Ba3In2As3P (Cm)

This crystal was modelled from Ba3In2As4 (C2/m) by replacing 25% of the As by P in an ordered pattern.

How was it computed?
VASP relaxed the cell in r2SCAN, with PBE PAW potentials (P, As, In_d, Ba_sv_GW), a 520 eV cutoff, Gaussian smearing of 0.1 eV. A copy was also relaxed with the hybrid HSE06 (VASP) and PBEsol (VASP).

Computing times, on virtual CPUs of a shared AMD EPYC server
Method | k-points | One run
r2SCAN (VASP) | 7×7×7 | not given
r2SCAN (GPAW) | 7×7×7 | 14 min on 8 CPUs
PBEsol (VASP) | 7×7×7 | not given
HSE06 (VASP) | 3×3×3 | not given
One run is the wall time to compute the 9-atom cell from scratch, at fixed geometry with those k-points, plus any analysis of its bands, orbitals and charges, which differs between methods. Semilocal runs correct the energies, forces and stresses of HSE06 (VASP) for a coarse k-mesh, and a single run's time leaves them out.

The formation energy's elemental references include orthorhombic P. The HSE06 k-mesh is coarse, which can put its gap about 0.1 eV off. The density of states is a broadened average over interpolated bands, and can be 20% or more from the value at the Fermi level itself.

Where are the atoms?
The crystal is monoclinic (Cm). Its primitive cell in POSCAR format:
Ba3In2As3P
1.0
0 -4.452 0
-7.4984 2.226 0.0099
-1.7203 2.226 -8.4767
P As In Ba
1 3 2 3
Direct
0.8943 0.1916 0.5971
0.1015 0.799 0.4041
0.6855 0.2774 0.0936
0.3149 0.724 0.9057
0.6884 0.0286 0.3483
0.3162 0.9777 0.6546
0.9999 0.0008 0.999
0.6266 0.5143 0.7389
0.3726 0.4866 0.2586

What does the calculation predict?
Property | Method and value
Band gap (eV) | r2SCAN gives 0.22, HSE06 gives 0.60, PBEsol gives 0.00
Formation energy (eV/atom) | r2SCAN gives −1.016, HSE06 gives −0.948, PBEsol gives −0.813
Volume per atom (Å³) | r2SCAN gives 31.45, HSE06 gives 31.43, PBEsol gives 29.76
Density of states within 0.4 eV of E_F (states/eV per atom) | PBEsol gives 0.13

What is known of its stability?
At 0 K, the machine-learned potential SevenNet-0 finds no imaginary vibration in a supercell of 72 atoms. Its r2SCAN energy of mixing from Ba3In2As4 and Ba3In2P4 in the C2/m structure is +12 meV/atom.